Relaxed structures: Ga5N3As2

In Ga5N3As2, a fraction x of the Ga atoms was replaced by Al. Every composition used one cell of 10 atoms with 5 of these sites, and the atoms and the lattice relaxed.

Ga5N3As2 (C2), relaxed in HSE06:
{"group": "C2", "cell": {"a": 10.946, "b": 4.963, "c": 7.781, "beta": 134.29}, "sites": [["As", "4c", 0.1975, 0.451, 0.605], ["Ga", "2b", 0, 0.7923, 0.5], ["Ga", "4c", 0.0587, 0.1936, 0.2471], ["Ga", "4c", 0.1852, 0.6634, 0.0626], ["N", "2a", 0, 0.4444, 0], ["N", "4c", 0.1145, 0.9486, 0.8212]]}

AlGa4N3As2 (P1), relaxed in PBEsol:
10
Lattice="5.5533 -2.4629 -0.0346 5.5594 2.4766 -0.02 -5.5837 0.0092 5.4732" pbc="T T T"
N 5.589 -0.29 -0.021
Al 6.869 -1.505 0.691
As 8.889 -0.246 1.089
Ga 5.202 0.826 1.65
N 0.978 -0.223 2.188
Ga 2.772 -1.009 2.689
N 4.559 -0.243 3.204
Ga 0.35 0.815 3.779
As -3.376 -0.216 4.338
Ga -1.399 -1.504 4.738

AlGa4N3As2 (P1), relaxed in r2SCAN:
10
Lattice="5.5541 -2.4629 -0.0295 5.5601 2.4763 -0.0131 -5.5785 0.0113 5.4864" pbc="T T T"
N 5.592 -0.296 -0.013
Al 6.877 -1.501 0.699
As 8.895 -0.245 1.096
Ga 5.199 0.831 1.664
N 0.987 -0.217 2.192
Ga 2.775 -1.026 2.703
N 4.558 -0.24 3.221
Ga 0.359 0.82 3.791
As -3.377 -0.213 4.358
Ga -1.4 -1.499 4.754

Al3Ga2N3As2 (C2), relaxed in PBEsol:
{"group": "C2", "cell": {"a": 10.85, "b": 4.913, "c": 7.687, "beta": 134.13}, "sites": [["Al", "2b", 0, 0.8041, 0.5], ["Al", "4c", 0.0528, 0.1912, 0.2394], ["As", "4c", 0.1966, 0.4524, 0.6015], ["Ga", "4c", 0.1852, 0.6635, 0.0641], ["N", "2a", 0, 0.4321, 0], ["N", "4c", 0.1103, 0.9498, 0.8163]]}

Al3Ga2N3As2 (C2), relaxed in r2SCAN:
{"group": "C2", "cell": {"a": 10.888, "b": 4.919, "c": 7.697, "beta": 134.31}, "sites": [["Al", "2b", 0, 0.7988, 0.5], ["Al", "4c", 0.0536, 0.192, 0.2408], ["As", "4c", 0.1979, 0.4531, 0.6024], ["Ga", "4c", 0.186, 0.6646, 0.0653], ["N", "2a", 0, 0.4304, 0], ["N", "4c", 0.1089, 0.9507, 0.8139]]}

Al4GaN3As2 (P1), relaxed in PBEsol:
10
Lattice="5.5185 -2.4656 -0.0277 5.5001 2.4243 -0.0331 -5.5397 0.0147 5.4113" pbc="T T T"
N 5.49 -0.326 0.017
Al 6.818 -1.541 0.682
As 8.829 -0.295 1.091
Al 5.182 0.762 1.631
N 0.972 -0.286 2.159
Al 2.746 -0.95 2.651
N 4.499 -0.236 3.146
Ga 0.317 0.794 3.729
As -3.334 -0.22 4.265
Al -1.342 -1.51 4.679

Al4GaN3As2 (P1), relaxed in r2SCAN:
10
Lattice="5.5096 -2.4695 -0.0219 5.4899 2.425 -0.0305 -5.5259 0.0128 5.4265" pbc="T T T"
N 5.482 -0.334 0.027
Al 6.816 -1.541 0.692
As 8.821 -0.295 1.089
Al 5.165 0.766 1.641
N 0.982 -0.289 2.163
Al 2.744 -0.983 2.665
N 4.482 -0.231 3.161
Ga 0.326 0.798 3.738
As -3.329 -0.219 4.29
Al -1.342 -1.507 4.697

Al5N3As2 (C2), relaxed in HSE06:
{"group": "C2", "cell": {"a": 10.681, "b": 4.864, "c": 7.629, "beta": 134.03}, "sites": [["Al", "2b", 0, 0.8099, 0.5], ["Al", "4c", 0.0529, 0.1907, 0.238], ["Al", "4c", 0.1821, 0.6607, 0.0552], ["As", "4c", 0.1953, 0.4481, 0.6036], ["N", "2a", 0, 0.4427, 0], ["N", "4c", 0.1168, 0.9492, 0.8248]]}
